Relaxed structures: SiGe

In SiGe, every Si atom was replaced by C or Sn. Each began in the structure of SiGe, and the atoms and the lattice relaxed within its symmetry.

SiGe (P-3m1), relaxed in PBEsol (VASP):
{"group": "P-3m1", "cell": {"a": 3.905, "c": 6.446}, "sites": [["Ge", "2d", "1/3", "2/3", 0.9321], ["Si", "2d", "1/3", "2/3", 0.5583]]}

SiGe (P-3m1), relaxed in LDA (Quantum ESPRESSO):
{"group": "P-3m1", "cell": {"a": 3.873, "c": 6.396}, "sites": [["Ge", "2d", "1/3", "2/3", 0.9322], ["Si", "2d", "1/3", "2/3", 0.5585]]}

SnGe (P-3m1), relaxed in PBEsol (VASP):
{"group": "P-3m1", "cell": {"a": 4.28, "c": 7.214}, "sites": [["Ge", "2d", "1/3", "2/3", 0.9508], ["Sn", "2d", "1/3", "2/3", 0.5834]]}

SnGe (P-3m1), relaxed in LDA (Quantum ESPRESSO):
{"group": "P-3m1", "cell": {"a": 4.236, "c": 7.134}, "sites": [["Ge", "2d", "1/3", "2/3", 0.9511], ["Sn", "2d", "1/3", "2/3", 0.5834]]}
